BaSr3F8 (Pm-3m)

BaSr3F8 was derived from SrF2 (Fm-3m) by replacing 25% of the Sr by Ba in an ordered pattern.

We optimised the atoms and lattice with plane-wave PBEsol in VASP, keeping the symmetry. We then ran the hybrid PBE0@PBE (GPAW) on the result. For comparison we relaxed it with the machine-learned potential PET-OMAD-S.

Computing times, on virtual CPUs of a shared server
Method | k-points | One run
PBEsol (VASP) | 5×5×5 | not given
GLLB-SC (GPAW) | 5×5×5 | 2 min on 2 CPUs
PBE0@PBE (GPAW) | 3×3×3 | 67 s on 4 CPUs
PET-OMAD-S | n/a | under 1 s on 1 CPU
One run is the wall time to compute the 12-atom cell from scratch, at fixed geometry with those k-points, plus any analysis of its bands, orbitals and charges, which differs between methods.

The thermal expansion is from quasi-harmonic theory to first order, for the perfect crystal. Against 85 measured crystals, PBEsol's mean coefficient was typically 8% off in insulators and 12% in metals, mostly too low, and one time in ten a quarter off or more. The phonons were computed in supercells, with k-meshes of their own. The learned potential's expansion is only a rough guide: typically 10% off PBEsol's, and at times a third or more.

Cubic, Pm-3m (No. 221), with a = 5.861 Å
F 8g (0.257, 0.257, 0.257)
Ba 1a (0, 0, 0)
Sr 3c (0, 1/2, 1/2)

Band gap (eV): PBEsol gives 6.54, PBE0@PBE gives 9.52
Formation energy (eV/atom): PBEsol gives −3.945
Volume per atom (Å³): PBEsol gives 16.78, PET-OMAD-S gives 16.78
Mean linear thermal expansion coefficient at 300 K (10⁻⁶/K): PBEsol gives 18.2, PET-OMAD-S gives 19.4

In PBEsol the gap is indirect; the valence edge is mainly F p; the conduction edge is mainly Sr s and F s. GLLB-SC in the program GPAW disagrees on the band gap, giving 12.16 eV.

At 0 K, PBEsol finds no imaginary vibration at the zone centre. Its PBEsol energy of mixing from SrF2 and BaF2 in the Fm-3m structure is +11 meV/atom.